Relaxed structures: Tl2O

The amount of N in a sheet of Tl2O was varied, by putting it in place of one O atom in cells of 48, 27 and 12 atoms. In each cell the atoms and the in-plane lattice relaxed.

A sheet of Tl2O, relaxed in LDA (Quantum ESPRESSO):
3
Lattice="1.697 -2.9393 0 1.697 2.9393 0 0 0 16.0412" pbc="T T F"
Tl 1.697 -0.98 6.499
O 1.697 0.98 8.022
Tl 0 0 9.546

A sheet of Tl2O, relaxed in rSCAN (VASP):
3
Lattice="1.7604 -3.0491 0 1.7604 3.0491 0 0 0 16.0412" pbc="T T F"
Tl 1.76 -1.016 6.503
O 1.76 1.016 8.022
Tl 0 0 9.542

N substituting for O in a sheet of Tl2O, 6.25% N, spin-polarized, relaxed in r2SCAN (our DFT code):
48
Lattice="7.0623 -12.2322 0 7.0623 12.2322 0 0 0 16.0412" pbc="T T F"
Tl 5.287 -7.13 6.503
Tl 8.828 -7.124 6.494
Tl 3.531 -4.088 6.503
Tl 7.06 -4.079 6.508
Tl 10.596 -4.079 6.508
Tl 5.306 -1.025 6.494
Tl 8.828 -1.017 6.508
Tl 12.349 -1.025 6.494
Tl 7.072 2.044 6.503
Tl 10.584 2.044 6.503
Tl 5.306 5.103 6.503
Tl 8.828 5.097 6.512
Tl 7.062 8.144 6.503
Tl 7.029 -10.174 6.554
Tl 1.766 -1.058 6.554
Tl 3.565 2.058 6.554
O 7.049 -8.132 8.022
O 5.297 -5.097 8.022
O 8.828 -5.099 8.015
O 3.544 -2.061 8.022
O 7.06 -2.038 8.015
O 10.595 -2.038 8.015
N 1.766 1.019 8.022
O 5.323 1.019 8.022
O 8.828 1.019 8.022
O 12.333 1.019 8.022
O 3.544 4.1 8.022
O 7.06 4.076 8.03
O 10.595 4.076 8.03
O 5.297 7.135 8.022
O 8.828 7.138 8.03
O 7.049 10.171 8.022
Tl 8.828 -9.135 9.491
Tl 3.533 -6.115 9.537
Tl 7.062 -6.105 9.542
Tl 10.594 -6.105 9.542
Tl 5.306 -3.064 9.542
Tl 8.828 -3.058 9.533
Tl 12.35 -3.064 9.542
Tl 3.565 -0.019 9.491
Tl 7.072 -0.005 9.542
Tl 10.584 -0.005 9.542
Tl 14.091 -0.019 9.491
Tl 8.828 3.056 9.537
Tl 7.06 6.117 9.537
Tl 5.306 3.064 9.551
Tl 12.349 3.064 9.551
Tl 8.828 9.163 9.551

N substituting for O in a sheet of Tl2O, 6.25% N, spin-polarized, relaxed in PBEsol (our DFT code):
48
Lattice="6.9613 -12.0574 0 6.9613 12.0574 0 0 0 16.0412" pbc="T T F"
Tl 5.21 -7.029 6.496
Tl 8.702 -7.024 6.486
Tl 3.48 -4.031 6.496
Tl 6.958 -4.021 6.503
Tl 10.445 -4.021 6.503
Tl 5.229 -1.009 6.486
Tl 8.702 -1.001 6.503
Tl 12.174 -1.009 6.486
Tl 6.971 2.016 6.496
Tl 10.433 2.016 6.496
Tl 5.232 5.029 6.496
Tl 8.702 5.024 6.509
Tl 6.962 8.027 6.496
Tl 6.934 -10.032 6.561
Tl 1.74 -1.037 6.561
Tl 3.508 2.025 6.561
O 6.948 -8.016 8.022
O 5.221 -5.024 8.022
O 8.702 -5.028 8.014
O 3.494 -2.032 8.022
O 6.958 -2.007 8.014
O 10.446 -2.007 8.014
N 1.74 1.005 8.022
O 5.247 1.005 8.022
O 8.702 1.005 8.022
O 12.156 1.005 8.022
O 3.494 4.042 8.022
O 6.958 4.017 8.031
O 10.446 4.017 8.031
O 5.221 7.033 8.022
O 8.702 7.038 8.031
O 6.948 10.025 8.022
Tl 8.702 -9.011 9.484
Tl 3.484 -6.027 9.542
Tl 6.962 -6.017 9.549
Tl 10.441 -6.017 9.549
Tl 5.232 -3.019 9.549
Tl 8.702 -3.014 9.536
Tl 12.172 -3.019 9.549
Tl 3.508 -0.016 9.484
Tl 6.971 -0.007 9.549
Tl 10.433 -0.007 9.549
Tl 13.895 -0.016 9.484
Tl 8.702 3.011 9.542
Tl 6.958 6.031 9.542
Tl 5.229 3.019 9.559
Tl 12.174 3.019 9.559
Tl 8.702 9.034 9.559

N substituting for O in a sheet of Tl2O, 11.1% N, spin-polarized, relaxed in r2SCAN (our DFT code):
27
Lattice="5.307 -9.1921 0 5.307 9.1921 0 0 0 16.0412" pbc="T T F"
Tl 3.532 -4.089 6.499
Tl 7.076 -4.078 6.5
Tl 5.313 -1.025 6.5
Tl 8.839 -1.025 6.5
Tl 7.076 2.05 6.499
Tl 5.313 5.103 6.499
Tl 5.278 -7.132 6.553
Tl 1.769 -1.055 6.553
Tl 3.567 2.06 6.553
O 5.298 -5.09 8.022
O 3.547 -2.059 8.022
O 7.076 -2.043 8.015
N 1.769 1.021 8.022
O 5.326 1.021 8.022
O 8.826 1.021 8.022
O 3.547 4.102 8.022
O 7.076 4.085 8.03
O 5.298 7.133 8.022
Tl 7.076 -6.094 9.492
Tl 5.313 -3.061 9.546
Tl 8.839 -3.061 9.546
Tl 3.567 -0.017 9.492
Tl 7.076 -0.007 9.546
Tl 10.585 -0.017 9.492
Tl 5.313 3.067 9.545
Tl 8.839 3.067 9.545
Tl 7.076 6.121 9.545

N substituting for O in a sheet of Tl2O, 11.1% N, spin-polarized, relaxed in PBEsol (our DFT code):
27
Lattice="5.2305 -9.0596 0 5.2305 9.0596 0 0 0 16.0412" pbc="T T F"
Tl 3.482 -4.029 6.485
Tl 6.974 -4.017 6.498
Tl 5.239 -1.012 6.498
Tl 8.709 -1.012 6.498
Tl 6.974 2.019 6.485
Tl 5.235 5.03 6.485
Tl 5.207 -7.033 6.56
Tl 1.744 -1.034 6.56
Tl 3.511 2.027 6.56
O 5.221 -5.017 8.022
O 3.496 -2.029 8.022
O 6.974 -2.013 8.027
N 1.744 1.007 8.022
O 5.249 1.007 8.022
O 8.699 1.007 8.022
O 3.496 4.042 8.022
O 6.974 4.026 8.018
O 5.221 7.031 8.022
Tl 6.974 -6.013 9.485
Tl 3.511 -0.014 9.485
Tl 10.438 -0.014 9.485
Tl 5.239 3.025 9.547
Tl 8.709 3.025 9.547
Tl 6.974 6.03 9.547
Tl 5.235 -3.017 9.559
Tl 8.713 -3.017 9.559
Tl 6.974 -0.006 9.559

N substituting for O in a sheet of Tl2O, 25% N, spin-polarized, relaxed in r2SCAN (our DFT code):
12
Lattice="3.5583 -6.1631 0 3.5583 6.1631 0 0 0 16.0412" pbc="T T F"
Tl 5.337 -1.027 6.481
Tl 3.54 -4.098 6.55
Tl 1.779 -1.048 6.55
Tl 3.577 2.065 6.55
O 3.558 -2.054 8.022
N 1.779 1.027 8.022
O 5.337 1.027 8.022
O 3.558 4.109 8.022
Tl 5.337 -3.06 9.495
Tl 3.577 -0.011 9.495
Tl 7.098 -0.011 9.495
Tl 1.779 -3.082 9.564

N substituting for O in a sheet of Tl2O, 25% N, spin-polarized, relaxed in PBEsol (our DFT code):
12
Lattice="3.4819 -6.0309 0 3.4819 6.0309 0 0 0 16.0412" pbc="T T F"
Tl 3.465 -4.011 6.548
Tl 1.741 -1.025 6.548
Tl 5.223 -1.005 6.452
Tl 3.499 2.02 6.548
O 3.482 -2.01 8.022
N 1.741 1.005 8.022
O 5.223 1.005 8.022
O 3.482 4.021 8.022
Tl 5.223 -2.995 9.497
Tl 3.499 -0.01 9.497
Tl 6.947 -0.01 9.497
Tl 1.741 -3.015 9.593

N substituting for O in a sheet of Tl2O, 25% N, spin-polarized, relaxed in LDA (Quantum ESPRESSO):
12
Lattice="3.4016 -5.8917 0 3.4016 5.8917 0 0 0 16.0412" pbc="T T F"
Tl 5.102 -0.982 6.447
Tl 3.387 -3.919 6.548
Tl 1.701 -0.999 6.548
Tl 3.416 1.972 6.548
O 3.402 -1.964 8.022
N 1.701 0.982 8.022
O 5.102 0.982 8.022
O 3.402 3.928 8.022
Tl 5.102 -2.929 9.497
Tl 3.416 -0.008 9.497
Tl 6.789 -0.008 9.497
Tl 1.701 -2.946 9.598

N substituting for O in a sheet of Tl2O, 25% N, spin-polarized, relaxed in rSCAN (VASP):
12
Lattice="3.5565 -6.1601 0 3.5565 6.1601 0 0 0 16.0412" pbc="T T F"
Tl 3.538 -4.096 6.548
Tl 1.778 -1.048 6.548
Tl 5.335 -1.027 6.478
Tl 3.575 2.064 6.548
O 3.557 -2.053 8.022
N 1.778 1.027 8.022
O 5.335 1.027 8.022
O 3.557 4.107 8.022
Tl 5.335 -3.059 9.497
Tl 3.575 -0.011 9.497
Tl 7.095 -0.011 9.497
Tl 1.778 -3.08 9.567
